Tetragonal RuAgCu2 from first principles

This crystal was derived from PtAgCu2 (I-4m2; itself made from Cu by substitution) by replacing Pt by Ru.

We optimised the atoms and lattice with plane-wave PBEsol in our DFT code, keeping the symmetry. We then ran AM05 (Quantum ESPRESSO) on the result. For comparison we relaxed it with the machine-learned potential MACE-MPA-0.

Computing times, on virtual CPUs of a shared Intel Xeon (Granite Rapids) server
Method | k-points | One run
PBEsol (our DFT code) | 13×13×13 | 3.3 min on 2 CPUs
AM05 (Quantum ESPRESSO) | 13×13×13 | not given
MACE-MPA-0 | n/a | under 1 s on 1 CPU
One run is the wall time to compute the 4-atom cell from scratch, at fixed geometry with those k-points, plus any analysis of its bands, orbitals and charges, which differs between methods.

The plasma energy is the unscreened one, from the bands' slopes on the Fermi surface, which was sampled on a fine grid of its own, and not on the k-mesh. It is not the plasmon's energy, which is shifted by transitions between bands. Among metals that have been measured, Drude fits to optical data mostly come within 10% of such values for simple and noble metals. They are up to about 40% lower for transition metals and their compounds, and lower still for strongly correlated ones. The mean over directions is a root mean square. The spins were started parallel, and another order may lie lower.

The crystal is tetragonal (I-4m2). Its primitive cell in POSCAR format:
RuAgCu2
1.0
-1.8711 1.8711 3.8085
1.8711 -1.8711 3.8085
1.8711 1.8711 -3.8085
Cu Ag Ru
2 1 1
Direct
0.5 0.5 0
0.75 0.25 0.5
0.25 0.75 0.5
0 0 0

At 0 K, PBEsol finds no imaginary vibration at the zone centre, though MACE-MPA-0 finds almost no stiffness against one strain. In PBEsol it is unstable against its elements.

Formation energy (eV/atom): PBEsol gives 0.462, MACE-MPA-0 gives 0.435
Spin moment per atom (μB): PBEsol gives 0.20, AM05 gives 0.09
Volume per atom (Å³): PBEsol gives 13.33, MACE-MPA-0 gives 14.06
Drude plasma energy (mean over directions), in eV: PBEsol gives 2.86

It has no band gap in PBEsol, and the states at the Fermi level are mainly Ru d.